Relaxed structures: K2AuSb

One point defect at a time was put into K2AuSb: Au-on-K antisite; Sb vacancy; K interstitial. The perfect cell has 32 atoms. Its lattice was held, and the atoms relaxed.

K2AuSb (Cmcm), relaxed in r2SCAN:
{"group": "Cmcm", "cell": {"a": 10.502, "b": 7.856, "c": 6.577}, "sites": [["Au", "4a", 0, 0, 0], ["K", "8g", 0.1692, 0.3314, 0.25], ["Sb", "4c", 0, 0.2658, 0.75]]}

A neutral Au-on-K antisite in K2AuSb (Cmcm), 32-atom cell, relaxed in r2SCAN:
32
Lattice="0 7.8564 6.5769 0 -7.8564 6.5769 10.5023 0 0" pbc="T T T"
K 4.724 -1.811 1.644
Sb 9.944 -1.656 1.644
Au 7.664 -0.19 1.644
Sb 5.447 1.394 1.644
Au 5.401 3.589 3.164
Au 10.386 0.271 3.413
Au 5.237 -4.262 3.569
Sb 0.066 -5.558 4.78
K 8.438 -2.602 4.754
K 1.518 -2.389 4.86
K 7.172 1.033 4.891
K 3.452 1.155 4.903
K 1.518 5.467 5.006
Sb 0.066 2.299 5.086
K 8.438 5.255 5.112
Sb 5.022 -2.139 5.197
Au 5.237 3.595 6.297
Au 10.386 -7.585 6.452
Au 10.448 0.128 6.631
Au 5.401 -4.268 6.701
K 1.959 -5.202 8.221
K 8.741 -5.027 8.221
Sb 10.373 -1.999 8.221
K 6.911 -1.382 8.221
K 3.31 -1.282 8.221
Sb 5.255 1.764 8.221
K 1.834 2.758 8.221
K 8.6 2.754 8.221
Au 10.448 0.128 9.811
Sb 5.022 -2.139 11.245
K 3.452 1.155 11.54
K 7.172 1.033 11.552

A neutral Au-on-K antisite in K2AuSb (Cmcm), 32-atom cell, relaxed in PBEsol:
32
Lattice="0 7.8246 6.4213 0 -7.8246 6.4213 10.4336 0 0" pbc="T T T"
K 4.793 -1.818 1.605
Sb 9.89 -1.712 1.605
Au 7.682 -0.172 1.605
Sb 5.452 1.362 1.605
Au 5.367 3.573 3.081
Au 10.284 0.256 3.325
Au 5.18 -4.267 3.541
Sb 0.078 -5.513 4.693
K 8.351 -2.609 4.654
K 1.514 -2.392 4.722
K 7.139 1.022 4.793
K 3.41 1.114 4.752
Sb 0.078 2.311 4.939
K 1.514 5.432 4.91
K 8.351 5.216 4.978
Sb 4.965 -2.105 5.096
Au 5.18 3.557 6.091
Au 10.284 -7.569 6.307
Au 10.387 0.141 6.461
Au 5.367 -4.251 6.551
K 1.965 -5.121 8.027
K 8.681 -4.975 8.027
Sb 10.278 -1.985 8.027
K 6.851 -1.356 8.027
K 3.232 -1.215 8.027
Sb 5.228 1.762 8.027
K 8.553 2.731 8.027
K 1.853 2.761 8.027
Au 10.387 0.141 9.592
Sb 4.965 -2.105 10.958
K 7.139 1.022 11.26
K 3.41 1.114 11.301

A neutral Sb vacancy in K2AuSb (Cmcm), 32-atom cell, spin-polarized, relaxed in r2SCAN:
{"group": "Amm2", "cell": {"a": 10.502, "b": 13.154, "c": 15.713}, "sites": [["Au", "4d", 0, 0.1172, 0.8768], ["Au", "4d", 0, 0.1297, 0.3772], ["Au", "4e", 0.5, 0.1018, 0.1265], ["Au", "4e", 0.5, 0.1268, 0.6219], ["K", "4c", 0.1684, 0, 0.5387], ["K", "4c", 0.1877, 0, 0.0475], ["K", "4c", 0.3309, 0, 0.7831], ["K", "4c", 0.3309, 0, 0.2928], ["K", "8f", 0.1678, 0.2496, 0.7111], ["K", "8f", 0.332, 0.2476, 0.4594], ["Sb", "2a", 0, 0, 0.2472], ["Sb", "2a", 0, 0, 0.7381], ["Sb", "2b", 0.5, 0, 0.4904], ["Sb", "4d", 0, 0.2429, 0.0087], ["Sb", "4e", 0.5, 0.2478, 0.2527]]}

A neutral Sb vacancy in K2AuSb (Cmcm), 32-atom cell, spin-polarized, relaxed in PBEsol:
{"group": "Amm2", "cell": {"a": 10.434, "b": 12.843, "c": 15.649}, "sites": [["Au", "4d", 0, 0.1171, 0.8767], ["Au", "4d", 0, 0.1326, 0.3767], ["Au", "4e", 0.5, 0.1033, 0.1288], ["Au", "4e", 0.5, 0.1281, 0.6202], ["K", "4c", 0.1694, 0, 0.5393], ["K", "4c", 0.1857, 0, 0.0496], ["K", "4c", 0.3286, 0, 0.7832], ["K", "4c", 0.3291, 0, 0.2943], ["K", "8f", 0.1693, 0.2496, 0.7097], ["K", "8f", 0.3296, 0.2486, 0.4577], ["Sb", "2a", 0, 0, 0.2475], ["Sb", "2a", 0, 0, 0.7366], ["Sb", "2b", 0.5, 0, 0.4884], ["Sb", "4d", 0, 0.2418, 0.0108], ["Sb", "4e", 0.5, 0.2495, 0.2544]]}

A neutral K interstitial in K2AuSb (Cmcm), 32-atom cell, spin-polarized, relaxed in r2SCAN:
33
Lattice="0 7.8564 6.5769 0 -7.8564 6.5769 10.5023 0 0" pbc="T T T"
Au 0.179 -0.043 0.251
Sb 5.196 1.68 1.518
K 7.197 -1.295 1.768
K 2.514 0 3.288
Au 9.958 0 3.288
Au 5.283 -3.943 3.633
K 7.197 1.295 4.809
Sb 0.147 2.216 4.789
K 1.738 5.431 4.79
K 8.657 -2.716 4.938
K 1.85 -2.896 5.043
K 8.852 5.294 5.047
Sb 0.035 -5.911 5.081
Sb 5.196 -1.68 5.059
K 3.76 2.038 5.267
Au 0.179 0.043 6.326
Au 5.145 -3.928 6.577
Au 5.856 3.928 6.577
K 3.76 5.819 7.887
K 1.85 -4.961 8.111
Sb 0.035 -1.945 8.073
K 8.852 2.563 8.107
K 8.657 -5.14 8.216
K 3.545 -1.155 8.156
K 7.089 -1.214 8.207
Sb 5.416 2.006 8.383
K 1.738 2.425 8.364
Sb 0.147 5.64 8.365
Au 5.283 -3.913 9.521
Au 10.461 0 9.865
Sb 5.416 -2.006 11.348
K 7.089 1.214 11.523
K 3.545 1.155 11.575

A neutral K interstitial in K2AuSb (Cmcm), 32-atom cell, spin-polarized, relaxed in PBEsol:
33
Lattice="0 7.8246 6.4213 0 -7.8246 6.4213 10.4336 0 0" pbc="T T T"
Au 0.088 0.017 0.3
Sb 5.175 1.678 1.512
K 7.175 -1.245 1.692
K 2.55 0 3.211
Au 9.996 0 3.211
Au 5.281 -3.975 3.555
K 7.175 1.245 4.729
Sb 0.137 2.217 4.675
K 1.708 5.424 4.707
K 8.584 -2.747 4.82
K 1.832 -2.895 4.912
Sb 5.175 -1.678 4.909
K 8.755 5.246 4.883
Sb 0.03 -5.856 4.954
K 3.742 2.089 5.104
Au 0.088 -0.017 6.121
Au 5.143 -3.912 6.421
Au 5.835 3.912 6.421
K 3.742 5.736 7.739
K 1.832 -4.929 7.93
Sb 0.03 -1.968 7.889
K 3.509 -1.148 7.948
K 8.584 -5.078 8.023
K 7.069 -1.185 7.993
K 8.755 2.579 7.96
K 1.708 2.401 8.136
Sb 5.368 1.954 8.161
Sb 0.137 5.608 8.167
Au 5.281 -3.85 9.288
Au 10.4 0 9.632
Sb 5.368 -1.954 11.103
K 3.509 1.148 11.316
K 7.069 1.185 11.271
